Relaxed structures: SrCaZn2Sn2

Films of SrCaZn2Sn2 with (11-20) faces were cut to different thicknesses. Each has the bulk's composition, and bare surfaces. The in-plane lattice was held at the bulk's, and all atoms relaxed.

The (11-20) surface of SrCaZn2Sn2 (P3m1), 4.7 Å film, relaxed in PBEsol:
12
Lattice="7.7919 0 0 0 8.0585 0 0 0 15.3264" pbc="T T F"
Sr 0.037 3.971 6.167
Sn 2.286 1.371 6.508
Zn 5.35 1.222 6.619
Ca 3.955 3.97 6.619
Sn 6.185 6.725 6.572
Zn 1.381 6.916 6.712
Zn 1.381 2.887 8.614
Zn 5.35 5.251 8.707
Ca 3.955 7.999 8.707
Sn 6.185 2.696 8.754
Sn 2.286 5.401 8.818
Sr 0.037 8 9.16

The (11-20) surface of SrCaZn2Sn2 (P3m1), 7.0 Å film, relaxed in PBEsol:
18
Lattice="7.7919 0 0 0 8.0585 0 0 0 17.6528" pbc="T T F"
Sn 2.451 1.34 6.329
Sr 7.764 3.709 6.323
Sn 6.231 6.705 6.327
Zn 1.239 6.895 6.502
Zn 5.122 1.126 6.612
Ca 3.867 4.376 6.577
Sr 7.769 0.489 8.826
Zn 2.583 2.541 8.826
Sn 5.463 2.823 8.826
Sn 1.577 5.268 8.826
Zn 6.385 5.521 8.826
Ca 3.835 7.581 8.826
Zn 5.122 1.126 11.041
Ca 3.867 4.376 11.075
Zn 1.239 6.895 11.15
Sn 2.451 1.34 11.324
Sr 7.764 3.709 11.33
Sn 6.231 6.705 11.326

The (11-20) surface of SrCaZn2Sn2 (P3m1), 9.3 Å film, relaxed in PBEsol:
24
Lattice="7.7919 0 0 0 8.0585 0 0 0 19.9793" pbc="T T F"
Sn 2.351 1.369 6.345
Ca 4.009 4.084 6.441
Sn 6.164 6.661 6.42
Zn 5.093 1.055 6.515
Sr 0.086 3.858 6.584
Zn 1.14 7.032 6.574
Sn 5.766 2.667 8.736
Sn 2.281 5.411 8.668
Zn 2.233 2.648 8.791
Zn 5.384 5.408 8.778
Ca 3.885 8.031 8.877
Sr 7.789 0.125 9.083
Sr 7.789 4.155 10.896
Ca 3.885 4.002 11.102
Zn 5.384 1.379 11.201
Zn 2.233 6.677 11.189
Sn 5.766 6.696 11.243
Sn 2.281 1.382 11.311
Zn 1.14 3.003 13.405
Sr 0.086 7.888 13.396
Ca 4.009 0.055 13.538
Zn 5.093 5.085 13.464
Sn 6.164 2.632 13.559
Sn 2.351 5.398 13.635

The (11-20) surface of SrCaZn2Sn2 (P3m1), 9.3 Å film, relaxed in r2SCAN:
24
Lattice="8.7843 0 0 0 7.9288 0 0 0 19.9793" pbc="T T F"
Sn 2.763 1.362 6.433
Sn 6.987 6.54 6.373
Zn 5.61 0.9 6.649
Sr 0.113 3.775 6.564
Zn 1.347 7.004 6.586
Ca 4.523 4.108 6.7
Sn 6.556 2.629 8.695
Sn 2.322 5.327 8.673
Zn 2.314 2.587 8.829
Zn 6.49 5.379 8.808
Sr 8.706 0.086 9.055
Ca 4.333 7.876 9.112
Ca 4.333 3.912 10.867
Sr 8.706 4.05 10.924
Zn 2.314 6.551 11.15
Zn 6.49 1.414 11.171
Sn 2.322 1.363 11.306
Sn 6.556 6.594 11.284
Ca 4.523 0.143 13.279
Zn 5.61 4.865 13.331
Zn 1.347 3.039 13.394
Sr 0.113 7.74 13.415
Sn 2.763 5.327 13.546
Sn 6.987 2.576 13.606
